Crystal record: Ga6NSb3As2 (Pm)

This crystal was derived from In6NP3As2 (Pm; itself made from InP by substitution) by replacing In by Ga, then replacing P by Sb.

The geometry is from r2SCAN (VASP, 520 eV cutoff) under symmetry constraints. Values from PBEsol (VASP) and the machine-learned potential PET-OMAD-S follow a separate relaxation.

Computing times, on virtual CPUs of a shared Intel Xeon server
Method | k-points | One run
r2SCAN (VASP) | 5×8×4 | 2.8 min on 16 CPUs
PBEsol (VASP) | 5×8×4 | 2.2 min on 8 CPUs
MN12-SX (VASP) | 3×5×2 | 13 min on 16 CPUs
HSE06 (VASP) | 6×8×4 | 2.4 h on 16 CPUs
PET-OMAD-S | n/a | under 1 s on 1 CPU
One run is the wall time to compute the 12-atom cell from scratch, at fixed geometry with those k-points, plus any analysis of its bands, orbitals and charges, which differs between methods. HSE06 (VASP) takes its exact exchange from every second k-point along each axis.

A machine-learned potential finds that this structure, once disturbed, distorts and gains at least 21 meV per atom. The density of states is a broadened average over interpolated bands, and can be 20% or more from the value at the Fermi level itself.

Property | r2SCAN | PBEsol | PET-OMAD-S
Formation energy (eV/atom) | −0.134 | −0.050 | −0.061
Volume per atom (Å³) | 23.62 | 23.36 | 23.28
Density of states within 0.4 eV of E_F (states/eV per atom) | 0.13 | 0.17 | n/a

It has no band gap in r2SCAN. It has none in HSE06 either.

At 0 K, PET-OMAD-S finds it unstable, with imaginary vibration at the zone centre (down to 61i cm⁻¹).

The crystal is monoclinic (Pm). Its primitive cell in POSCAR format:
Ga6NSb3As2
1.0
7.0044 0 -0.0056
0 4.0583 0
-0.0083 0 9.9697
N Sb As Ga
1 3 2 6
Direct
0.0045 0 0.7547
0.8368 0.5 0.434
0.3293 0 0.427
0.1585 0.5 0.0634
0.4973 0.5 0.7545
0.6768 0 0.0743
0.9894 0 0.9527
0.513 0.5 0.9963
0.2877 0 0.6985
0.1619 0.5 0.3207
0.8734 0.5 0.7002
0.6715 0 0.3237